Relaxed structures: HfMoN2

In HfMoN2, every Hf atom was replaced by Ti or Zr. Each began in the structure of HfMoN2, and the atoms and the lattice relaxed within its symmetry.

HfMoN2 (P-6m2), relaxed in PBE (Quantum ESPRESSO):
{"group": "P-6m2", "cell": {"a": 3.005, "c": 5.564}, "sites": [["Hf", "1d", "1/3", "2/3", 0.5], ["Mo", "1a", 0, 0, 0], ["N", "2i", "2/3", "1/3", 0.2371]]}

HfMoN2 (P-6m2), relaxed in optB88-vdW (VASP):
{"group": "P-6m2", "cell": {"a": 3.001, "c": 5.585}, "sites": [["Hf", "1d", "1/3", "2/3", 0.5], ["Mo", "1a", 0, 0, 0], ["N", "2i", "2/3", "1/3", 0.2383]]}

HfMoN2 (P-6m2), relaxed in r2SCAN+SOC (VASP):
{"group": "P-6m2", "cell": {"a": 2.982, "c": 5.579}, "sites": [["Hf", "1d", "1/3", "2/3", 0.5], ["Mo", "1a", 0, 0, 0], ["N", "2i", "2/3", "1/3", 0.2366]]}

TiMoN2 (P-6m2), relaxed in PBE (Quantum ESPRESSO):
{"group": "P-6m2", "cell": {"a": 2.893, "c": 5.404}, "sites": [["Mo", "1a", 0, 0, 0], ["N", "2i", "2/3", "1/3", 0.248], ["Ti", "1d", "1/3", "2/3", 0.5]]}

TiMoN2 (P-6m2), relaxed in optB88-vdW (VASP):
{"group": "P-6m2", "cell": {"a": 2.892, "c": 5.427}, "sites": [["Mo", "1a", 0, 0, 0], ["N", "2i", "2/3", "1/3", 0.2484], ["Ti", "1d", "1/3", "2/3", 0.5]]}

ZrMoN2 (P-6m2), relaxed in PBE (Quantum ESPRESSO):
{"group": "P-6m2", "cell": {"a": 3.002, "c": 5.645}, "sites": [["Mo", "1a", 0, 0, 0], ["N", "2i", "2/3", "1/3", 0.2275], ["Zr", "1d", "1/3", "2/3", 0.5]]}

ZrMoN2 (P-6m2), relaxed in optB88-vdW (VASP):
{"group": "P-6m2", "cell": {"a": 3.0, "c": 5.681}, "sites": [["Mo", "1a", 0, 0, 0], ["N", "2i", "2/3", "1/3", 0.227], ["Zr", "1d", "1/3", "2/3", 0.5]]}

ZrMoN2 (P-6m2), relaxed in r2SCAN+SOC (VASP):
{"group": "P-6m2", "cell": {"a": 2.981, "c": 5.701}, "sites": [["Mo", "1a", 0, 0, 0], ["N", "2i", "2/3", "1/3", 0.2242], ["Zr", "1d", "1/3", "2/3", 0.5]]}

TiMoN2 (P-6m2), held on the lattice of HfMoN2, relaxed in PBE (Quantum ESPRESSO):
{"group": "P-6m2", "cell": {"a": 3.005, "c": 5.564}, "sites": [["Mo", "1a", 0, 0, 0], ["N", "2i", "2/3", "1/3", 0.2439], ["Ti", "1d", "1/3", "2/3", 0.5]]}

TiMoN2 (P-6m2), held on the lattice of HfMoN2, relaxed in optB88-vdW (VASP):
{"group": "P-6m2", "cell": {"a": 3.001, "c": 5.585}, "sites": [["Mo", "1a", 0, 0, 0], ["N", "2i", "2/3", "1/3", 0.2444], ["Ti", "1d", "1/3", "2/3", 0.5]]}
